Relaxed structures: Sr4Cu2Al3

Films of Sr4Cu2Al3 with (010) faces were cut to different thicknesses. Each has the bulk's composition, and bare surfaces. Indices refer to the conventional cell of the ordered crystal (C2/m). The in-plane lattice was held at the bulk's, and all atoms relaxed.

Sr4Cu2Al3 (C2/m), relaxed in LDA (SIESTA):
{"group": "C2/m", "cell": {"a": 16.369, "b": 3.978, "c": 7.5, "beta": 108.17}, "sites": [["Al", "2a", 0, 0, 0], ["Al", "4i", 0.0945, 0, 0.7597], ["Cu", "4i", 0.0834, 0.5, 0.9563], ["Sr", "4i", 0.0796, 0.5, 0.388], ["Sr", "4i", 0.2333, 0, 0.1957]]}

The (010) surface of Sr4Cu2Al3 (C2/m), 4.0 Å film, relaxed in PBEsol (our DFT code):
18
Lattice="15.9963 0.0001 0 -1.1508 7.637 0 0 0 15.0047" pbc="T T F"
Sr 4.456 2.493 5.891
Sr 10.39 5.145 5.891
Sr 13.553 1.793 6.336
Sr 1.293 5.844 6.336
Cu 1.693 1.243 6.514
Cu 13.152 6.394 6.514
Al 7.049 0.953 7.334
Al 7.423 3.819 7.282
Al 7.797 6.684 7.334
Al 0 0 7.723
Al 0.374 2.866 7.671
Al 14.472 4.772 7.671
Cu 5.73 2.575 8.49
Cu 9.116 5.062 8.49
Sr 9.867 2.026 8.668
Sr 4.979 5.611 8.668
Sr 2.967 1.326 9.114
Sr 11.878 6.311 9.114

The (010) surface of Sr4Cu2Al3 (C2/m), 4.0 Å film, relaxed in r2SCAN (our DFT code):
18
Lattice="16.2293 0.0049 0 -1.1653 7.769 0 0 0 15.0047" pbc="T T F"
Sr 4.54 2.442 5.867
Sr 10.524 5.332 5.867
Sr 13.776 1.811 6.315
Sr 1.288 5.962 6.315
Cu 1.685 1.268 6.532
Cu 13.379 6.506 6.532
Al 7.532 3.887 7.29
Al 7.165 0.954 7.385
Al 7.899 6.82 7.385
Al 0.367 2.933 7.619
Al 14.697 4.841 7.619
Al 0 0 7.715
Cu 5.847 2.619 8.473
Cu 9.217 5.155 8.473
Sr 9.985 2.08 8.69
Sr 5.079 5.694 8.69
Sr 2.992 1.445 9.138
Sr 12.072 6.329 9.138

The (010) surface of Sr4Cu2Al3 (C2/m), 4.0 Å film, relaxed in LDA (SIESTA):
18
Lattice="15.7377 -0.0097 0 -1.1368 7.4137 0 0 0 15.0047" pbc="T T F"
Sr 4.176 2.549 5.913
Sr 10.425 4.855 5.913
Sr 13.525 1.77 6.504
Sr 1.076 5.634 6.504
Cu 1.477 1.263 6.686
Cu 13.124 6.141 6.686
Al 6.86 0.875 6.864
Al 7.3 3.702 6.857
Al 7.741 6.529 6.864
Al 0 0 8.147
Al 0.441 2.827 8.141
Al 14.16 4.577 8.141
Cu 5.823 2.439 8.319
Cu 8.778 4.965 8.319
Sr 9.513 1.923 8.501
Sr 5.088 5.481 8.501
Sr 3.124 1.153 9.092
Sr 11.476 6.251 9.092

The (010) surface of Sr4Cu2Al3 (C2/m), 6.0 Å film, relaxed in PBEsol (our DFT code):
27
Lattice="15.9963 0.0001 0 -1.1508 7.637 0 0 0 17.0094" pbc="T T F"
Sr 14.757 1.818 6.146
Sr 0.088 5.819 6.146
Sr 3.815 3.08 6.245
Sr 11.031 4.557 6.245
Al 6.792 1.058 6.948
Al 8.053 6.579 6.948
Al 7.423 3.819 6.989
Cu 1.45 1.477 7.242
Cu 13.396 6.16 7.242
Al 0 0 8.505
Sr 3.708 0.073 8.505
Sr 9.461 1.808 8.505
Cu 5.795 2.689 8.505
Al 0.888 3.534 8.505
Al 13.957 4.103 8.505
Cu 9.05 4.948 8.505
Sr 5.385 5.829 8.505
Sr 11.137 7.565 8.505
Cu 1.45 1.477 9.768
Cu 13.396 6.16 9.768
Al 7.423 3.819 10.02
Al 6.792 1.058 10.061
Al 8.053 6.579 10.061
Sr 3.815 3.08 10.764
Sr 11.031 4.557 10.764
Sr 14.757 1.818 10.863
Sr 0.088 5.819 10.863

The (010) surface of Sr4Cu2Al3 (C2/m), 6.0 Å film, relaxed in LDA (SIESTA):
27
Lattice="15.7377 -0.0097 0 -1.1368 7.4137 0 0 0 17.0094" pbc="T T F"
Sr 14.592 1.717 6.104
Sr 0.009 5.687 6.104
Sr 3.517 3.45 6.442
Sr 11.084 3.954 6.442
Al 6.086 1.293 6.821
Al 8.515 6.111 6.821
Al 7.3 3.702 6.89
Cu 1.435 1.518 7.278
Cu 13.166 5.886 7.278
Al 0 0 8.505
Sr 12.15 0.05 8.505
Sr 8.88 1.409 8.505
Cu 5.55 2.967 8.505
Al 0.816 3.606 8.505
Al 13.784 3.798 8.505
Cu 9.051 4.437 8.505
Sr 5.721 5.995 8.505
Sr 2.451 7.354 8.505
Cu 1.435 1.518 9.731
Cu 13.166 5.886 9.731
Al 7.3 3.702 10.119
Al 6.086 1.293 10.189
Al 8.515 6.111 10.189
Sr 3.517 3.45 10.567
Sr 11.084 3.954 10.567
Sr 14.592 1.717 10.905
Sr 0.009 5.687 10.905

The (010) surface of Sr4Cu2Al3 (C2/m), 8.0 Å film, relaxed in PBEsol (our DFT code):
36
Lattice="15.9963 0.0001 0 -1.1508 7.637 0 0 0 19.014" pbc="T T F"
Sr 14.409 2.176 5.466
Sr 0.437 5.461 5.466
Cu 1.003 0.681 6.002
Cu 13.842 6.956 6.002
Sr 10.396 3.448 6.853
Sr 4.45 4.189 6.853
Al 1.278 2.683 7.264
Al 13.568 4.954 7.264
Al 7.152 1.127 7.412
Al 7.694 6.51 7.412
Sr 3.743 0.545 7.939
Sr 11.102 7.092 7.939
Al 0 0 8.104
Al 7.423 3.819 8.199
Sr 14.065 2.559 9.226
Sr 0.781 5.078 9.226
Cu 1.258 1.7 9.546
Cu 6.164 2.119 9.468
Cu 8.681 5.518 9.468
Cu 13.587 5.938 9.546
Sr 9.354 1.26 9.788
Sr 5.491 6.377 9.788
Al 0 0 10.815
Al 7.423 3.819 10.91
Sr 3.68 3.273 11.075
Sr 11.166 4.364 11.075
Al 0.271 2.692 11.602
Al 14.575 4.946 11.602
Al 6.145 1.135 11.75
Al 8.701 6.502 11.75
Sr 13.023 0.371 12.161
Sr 1.822 7.266 12.161
Cu 6.42 3.138 13.012
Cu 8.426 4.5 13.012
Sr 9.01 1.643 13.548
Sr 5.835 5.994 13.548

The (010) surface of Sr4Cu2Al3 (C2/m), 8.0 Å film, relaxed in r2SCAN (our DFT code):
36
Lattice="16.2293 0.0049 0 -1.1653 7.769 0 0 0 19.014" pbc="T T F"
Sr 14.648 2.198 5.384
Sr 0.416 5.575 5.384
Cu 1.017 0.678 6.005
Cu 14.047 7.096 6.005
Sr 10.483 3.501 6.793
Sr 4.581 4.273 6.793
Al 1.357 2.734 7.165
Al 13.707 5.04 7.165
Al 7.253 1.183 7.456
Al 7.811 6.591 7.456
Sr 3.811 0.563 7.925
Sr 11.253 7.211 7.925
Al 0 0 8.071
Al 7.532 3.887 8.27
Sr 14.265 2.628 9.173
Sr 0.799 5.146 9.173
Cu 1.232 1.747 9.467
Cu 6.3 2.14 9.547
Cu 8.764 5.634 9.547
Cu 13.832 6.027 9.467
Sr 9.496 1.264 9.841
Sr 5.568 6.51 9.841
Al 0 0 10.744
Al 7.532 3.887 10.943
Sr 3.721 3.324 11.089
Sr 11.343 4.45 11.089
Al 0.279 2.704 11.558
Al 14.785 5.07 11.558
Al 6.175 1.153 11.849
Al 8.889 6.621 11.849
Sr 13.278 0.391 12.221
Sr 1.786 7.383 12.221
Cu 6.515 3.209 13.009
Cu 8.549 4.565 13.009
Sr 9.114 1.693 13.63
Sr 5.95 6.081 13.63

The (010) surface of Sr4Cu2Al3 (C2/m), 8.0 Å film, relaxed in LDA (SIESTA):
36
Lattice="15.7377 -0.0097 0 -1.1368 7.4137 0 0 0 19.014" pbc="T T F"
Sr 14.138 2.137 5.61
Sr 0.463 5.267 5.61
Cu 0.992 0.688 6.009
Cu 13.609 6.716 6.009
Sr 10.285 3.401 6.936
Sr 4.316 4.003 6.936
Al 7 1.068 7.338
Al 7.601 6.336 7.338
Al 1.244 2.595 7.387
Al 13.357 4.809 7.387
Sr 3.683 0.471 7.98
Sr 10.918 6.933 7.98
Al 0 0 8.135
Al 7.3 3.702 8.124
Sr 13.852 2.445 9.312
Sr 0.748 4.959 9.312
Cu 5.991 2.087 9.384
Cu 8.61 5.317 9.384
Cu 1.31 1.615 9.63
Cu 13.291 5.789 9.63
Sr 9.186 1.247 9.702
Sr 5.415 6.157 9.702
Al 0 0 10.89
Al 7.3 3.702 10.879
Sr 3.618 3.231 11.034
Sr 10.983 4.173 11.034
Al 6.057 1.107 11.627
Al 8.544 6.297 11.627
Al 0.301 2.634 11.676
Al 14.3 4.77 11.676
Sr 12.753 0.291 12.078
Sr 1.848 7.113 12.078
Cu 6.309 3.014 13.005
Cu 8.292 4.39 13.005
Sr 8.9 1.556 13.404
Sr 5.701 5.848 13.404
